Relaxed structures: In6AsSb5

In In6AsSb5, one In atom in 12 (next to 2 In and 8 Sb) was replaced by Cd, Sn or Pb. All runs used one cell of 24 atoms, in which the atoms and the lattice relaxed.

In6AsSb5 (P4mm), relaxed in r2SCAN (doubtful: the result may have an error that comes from the set-up or the analysis):
{"group": "P4mm", "cell": {"a": 5.615, "c": 10.572}, "sites": [["As", "1b", 0.5, 0.5, 0.7012], ["In", "2c", 0, 0.5, 0.0014], ["In", "2c", 0, 0.5, 0.3413], ["In", "2c", 0, 0.5, 0.6898], ["Sb", "1a", 0, 0, 0.2282], ["Sb", "1a", 0, 0, 0.586], ["Sb", "1a", 0, 0, 0.8717], ["Sb", "1b", 0.5, 0.5, 0.1004], ["Sb", "1b", 0.5, 0.5, 0.4475]]}

In6AsSb5 (P4mm), relaxed in PBEsol (doubtful: the result may have an error that comes from the set-up or the analysis):
{"group": "P4mm", "cell": {"a": 5.587, "c": 10.056}, "sites": [["As", "1b", 0.5, 0.5, 0.7224], ["In", "2c", 0, 0.5, 0.0041], ["In", "2c", 0, 0.5, 0.3405], ["In", "2c", 0, 0.5, 0.6828], ["Sb", "1a", 0, 0, 0.2235], ["Sb", "1a", 0, 0, 0.5632], ["Sb", "1a", 0, 0, 0.8793], ["Sb", "1b", 0.5, 0.5, 0.1079], ["Sb", "1b", 0.5, 0.5, 0.4488]]}

In6AsSb5 (P4mm), relaxed in r2SCAN+rVV10 (doubtful: the result may have an error that comes from the set-up or the analysis):
{"group": "P4mm", "cell": {"a": 5.592, "c": 10.371}, "sites": [["As", "1b", 0.5, 0.5, 0.7073], ["In", "2c", 0, 0.5, 0.0019], ["In", "2c", 0, 0.5, 0.3408], ["In", "2c", 0, 0.5, 0.6881], ["Sb", "1a", 0, 0, 0.2268], ["Sb", "1a", 0, 0, 0.5811], ["Sb", "1a", 0, 0, 0.8741], ["Sb", "1b", 0.5, 0.5, 0.1018], ["Sb", "1b", 0.5, 0.5, 0.4473]]}

In6AsSb5 (P4mm), relaxed in HSE06 (doubtful: the result may have an error that comes from the set-up or the analysis):
{"group": "P4mm", "cell": {"a": 5.597, "c": 10.445}, "sites": [["As", "1b", 0.5, 0.5, 0.7068], ["In", "2c", 0, 0.5, 0.0036], ["In", "2c", 0, 0.5, 0.3413], ["In", "2c", 0, 0.5, 0.6865], ["Sb", "1a", 0, 0, 0.2245], ["Sb", "1a", 0, 0, 0.5797], ["Sb", "1a", 0, 0, 0.8701], ["Sb", "1b", 0.5, 0.5, 0.1056], ["Sb", "1b", 0.5, 0.5, 0.4503]]}

Cd substituting for In (next to 2 In and 8 Sb) in In6AsSb5 (P4mm), 1 in 12, relaxed in r2SCAN (doubtful: the result may have an error that comes from the set-up or the analysis):
24
Lattice="5.409 5.887 0 5.409 -5.887 0 -5.409 0 -10.2009" pbc="T T T"
In 0 0 -9.621
In 5.409 0 -9.621
Sb -0.002 -2.943 -9.002
Sb 0.002 2.943 -9.002
In 2.704 -2.943 -7.567
In 2.704 2.943 -7.597
As -2.704 -0.012 -7.125
As 2.704 0.012 -7.125
In 0 0 -6.406
In 5.409 0 -6.406
Sb 0.021 -2.943 -5.758
Sb -0.021 2.943 -5.758
Sb 2.704 -0.02 -4.356
Sb 8.113 0.02 -4.356
Cd 2.704 -2.943 -4.27
In 2.704 2.943 -4.292
In 0 0 -2.857
In 5.409 0 -2.857
Sb 5.408 -2.943 -2.496
Sb 5.41 2.943 -2.496
In 2.704 -2.943 -0.982
In 2.704 2.943 -0.954
Sb 2.704 0.002 -0.754
Sb 8.113 -0.002 -0.754

Cd substituting for In (next to 2 In and 8 Sb) in In6AsSb5 (P4mm), 1 in 12, relaxed in PBEsol (doubtful: the result may have an error that comes from the set-up or the analysis):
24
Lattice="5.4589 5.9101 0 5.4589 -5.9101 0 -5.4589 0 -9.5723" pbc="T T T"
In 0 0 -8.904
In 5.459 0 -8.904
Sb 0.007 -2.955 -8.657
Sb -0.007 2.955 -8.657
In 2.729 2.955 -7.181
In 2.729 -2.955 -7.139
As -2.729 -0.002 -7.011
As 2.729 0.002 -7.011
In 0 0 -5.857
In 5.459 0 -5.857
Sb 0.029 -2.955 -5.448
Sb -0.029 2.955 -5.448
Cd 2.729 -2.955 -3.991
Sb 2.729 -0.035 -4.034
Sb 8.188 0.035 -4.034
In 2.729 2.955 -4.004
In 0 0 -2.585
In 5.459 0 -2.585
Sb 5.438 -2.955 -2.286
Sb 5.48 2.955 -2.286
In 2.729 -2.955 -0.858
In 2.729 2.955 -0.835
Sb 2.729 0.002 -0.648
Sb 8.188 -0.002 -0.648

Cd substituting for In (next to 2 In and 8 Sb) in In6AsSb5 (P4mm), 1 in 12, relaxed in HSE06 (doubtful: the result may have an error that comes from the set-up or the analysis):
24
Lattice="5.4187 5.8655 0 5.4187 -5.8655 0 -5.4187 0 -10.0823" pbc="T T T"
In 0 0 -9.571
In 5.419 0 -9.571
Sb -0.001 -2.933 -8.92
Sb 0.001 2.933 -8.92
In 2.709 2.933 -7.476
In 2.709 -2.933 -7.442
As -2.709 -0.015 -7.099
As 2.709 0.015 -7.099
In 0 0 -6.356
In 5.419 0 -6.356
Sb 0.017 -2.933 -5.658
Sb -0.017 2.933 -5.658
Sb 2.709 -0.018 -4.339
Sb 8.128 0.018 -4.339
Cd 2.709 -2.933 -4.151
In 2.709 2.933 -4.174
In 0 0 -2.88
In 5.419 0 -2.88
Sb 5.414 -2.933 -2.402
Sb 5.423 2.933 -2.402
In 2.709 -2.933 -0.864
Sb 2.709 0.003 -0.796
Sb 8.128 -0.003 -0.796
In 2.709 2.933 -0.84

Sn substituting for In (next to 2 In and 8 Sb) in In6AsSb5 (P4mm), 1 in 12, relaxed in r2SCAN (doubtful: the result may have an error that comes from the set-up or the analysis):
24
Lattice="5.9252 5.7572 0 5.9252 -5.7572 0 -5.9252 0 -9.4499" pbc="T T T"
In 2.963 -2.879 -8.985
In 2.963 2.879 -9.024
Sb -0.013 -2.879 -8.356
Sb 0.013 2.879 -8.356
In 0 0 -7.284
In 5.925 0 -7.284
As -2.963 0.012 -6.72
As 2.963 -0.012 -6.72
In 2.963 2.879 -5.951
In 2.963 -2.879 -5.94
Sb -0.002 -2.879 -5.236
Sb 0.002 2.879 -5.236
In 0 0 -4.204
In 5.925 0 -4.204
Sb 2.963 0.025 -3.725
Sb 8.888 -0.025 -3.725
Sn 2.963 -2.879 -2.731
In 2.963 2.879 -2.71
Sb 5.947 -2.879 -2.081
Sb 5.903 2.879 -2.081
In 0 0 -1.048
In 5.925 0 -1.048
Sb 2.963 0.013 -0.373
Sb 8.888 -0.013 -0.373

Sn substituting for In (next to 2 In and 8 Sb) in In6AsSb5 (P4mm), 1 in 12, relaxed in PBEsol (doubtful: the result may have an error that comes from the set-up or the analysis):
24
Lattice="5.9038 5.6591 0 5.9038 -5.6591 0 -5.9038 0 -9.3591" pbc="T T T"
In 2.952 -2.83 -8.866
In 2.952 2.83 -8.863
Sb -0.007 -2.83 -8.336
Sb 0.007 2.83 -8.336
In 0 0 -7.148
In 5.904 0 -7.148
As -2.952 0.01 -6.737
As 2.952 -0.01 -6.737
In 2.952 -2.83 -5.853
In 2.952 2.83 -5.841
Sb 0.003 -2.83 -5.229
Sb -0.003 2.83 -5.229
In 0 0 -4.072
In 5.904 0 -4.072
Sb 2.952 0.017 -3.756
Sb 8.856 -0.017 -3.756
Sn 2.952 -2.83 -2.659
In 2.952 2.83 -2.653
Sb 5.925 -2.83 -2.11
Sb 5.882 2.83 -2.11
In 0 0 -0.954
In 5.904 0 -0.954
Sb 2.952 0.004 -0.446
Sb 8.856 -0.004 -0.446

Sn substituting for In (next to 2 In and 8 Sb) in In6AsSb5 (P4mm), 1 in 12, relaxed in HSE06 (doubtful: the result may have an error that comes from the set-up or the analysis):
24
Lattice="5.9111 5.7211 0 5.9111 -5.7211 0 -5.9111 0 -9.4384" pbc="T T T"
In 2.956 -2.861 -8.963
In 2.956 2.861 -9.001
Sb -0.015 -2.861 -8.357
Sb 0.015 2.861 -8.357
In 0 0 -7.263
In 5.911 0 -7.263
As -2.956 0.012 -6.732
As 2.956 -0.012 -6.732
In 2.956 -2.861 -5.919
In 2.956 2.861 -5.928
Sb 0.003 -2.861 -5.234
Sb -0.003 2.861 -5.234
In 0 0 -4.177
In 5.911 0 -4.177
Sb 2.956 0.022 -3.745
Sb 8.867 -0.022 -3.745
Sn 2.956 -2.861 -2.713
In 2.956 2.861 -2.702
Sb 5.935 -2.861 -2.087
Sb 5.887 2.861 -2.087
In 0 0 -1.032
In 5.911 0 -1.032
Sb 2.956 0.012 -0.391
Sb 8.867 -0.012 -0.391

Pb substituting for In (next to 2 In and 8 Sb) in In6AsSb5 (P4mm), 1 in 12, relaxed in r2SCAN (doubtful: the result may have an error that comes from the set-up or the analysis):
24
Lattice="5.946 5.3251 0 5.946 -5.3251 0 -5.946 0 -10.5684" pbc="T T T"
In 2.973 -2.663 -9.977
In 2.973 2.663 -9.932
Sb 0.006 -2.663 -9.271
Sb -0.006 2.663 -9.271
In 0 0 -7.746
In 5.946 0 -7.746
As -2.973 0.021 -7.485
As 2.973 -0.021 -7.485
In 2.973 2.663 -6.67
In 2.973 -2.663 -6.577
Sb -0.016 -2.663 -6.207
Sb 0.016 2.663 -6.207
Sb 2.973 0.028 -4.755
Sb 8.919 -0.028 -4.755
In 0 0 -4.227
In 5.946 0 -4.227
In 2.973 2.663 -3.124
Pb 2.973 -2.663 -2.947
Sb 6.078 -2.663 -2.554
Sb 5.814 2.663 -2.554
Sb 2.973 -0.032 -0.853
Sb 8.919 0.032 -0.853
In 0 0 -0.699
In 5.946 0 -0.699

Pb substituting for In (next to 2 In and 8 Sb) in In6AsSb5 (P4mm), 1 in 12, relaxed in PBEsol (doubtful: the result may have an error that comes from the set-up or the analysis):
24
Lattice="5.9346 5.4716 0 5.9346 -5.4716 0 -5.9346 0 -9.6968" pbc="T T T"
In 2.967 -2.736 -9.048
In 2.967 2.736 -8.978
Sb -0.001 -2.736 -8.755
Sb 0.001 2.736 -8.755
In 0 0 -7.247
In 5.935 0 -7.247
As -2.967 0.028 -7.109
As 2.967 -0.028 -7.109
In 2.967 -2.736 -5.98
In 2.967 2.736 -5.938
Sb 0.013 -2.736 -5.551
Sb -0.013 2.736 -5.551
Sb 8.902 -0.065 -4.197
Sb 2.967 0.065 -4.197
In 0 0 -4.003
In 5.935 0 -4.003
Pb 2.967 -2.736 -2.633
In 2.967 2.736 -2.643
Sb 6.023 -2.736 -2.304
Sb 5.846 2.736 -2.304
In 0 0 -0.801
In 5.935 0 -0.801
Sb 2.967 -0.014 -0.602
Sb 8.902 0.014 -0.602

Pb substituting for In (next to 2 In and 8 Sb) in In6AsSb5 (P4mm), 1 in 12, relaxed in r2SCAN+rVV10 (doubtful: the result may have an error that comes from the set-up or the analysis):
24
Lattice="5.9135 5.3095 0 5.9135 -5.3095 0 -5.9135 0 -10.3912" pbc="T T T"
In 2.957 -2.655 -9.79
In 2.957 2.655 -9.77
Sb 0.005 -2.655 -9.155
Sb -0.005 2.655 -9.155
In 0 0 -7.617
In 5.914 0 -7.617
As -2.957 0.02 -7.423
As 2.957 -0.02 -7.423
In 2.957 -2.655 -6.466
In 2.957 2.655 -6.533
Sb -0.013 -2.655 -6.086
Sb 0.013 2.655 -6.086
Sb 2.957 0.039 -4.679
Sb 8.87 -0.039 -4.679
In 0 0 -4.141
In 5.914 0 -4.141
In 2.957 2.655 -3.007
Pb 2.957 -2.655 -2.912
Sb 6.031 -2.655 -2.487
Sb 5.796 2.655 -2.487
Sb 2.957 -0.014 -0.86
Sb 8.87 0.014 -0.86
In 0 0 -0.661
In 5.914 0 -0.661
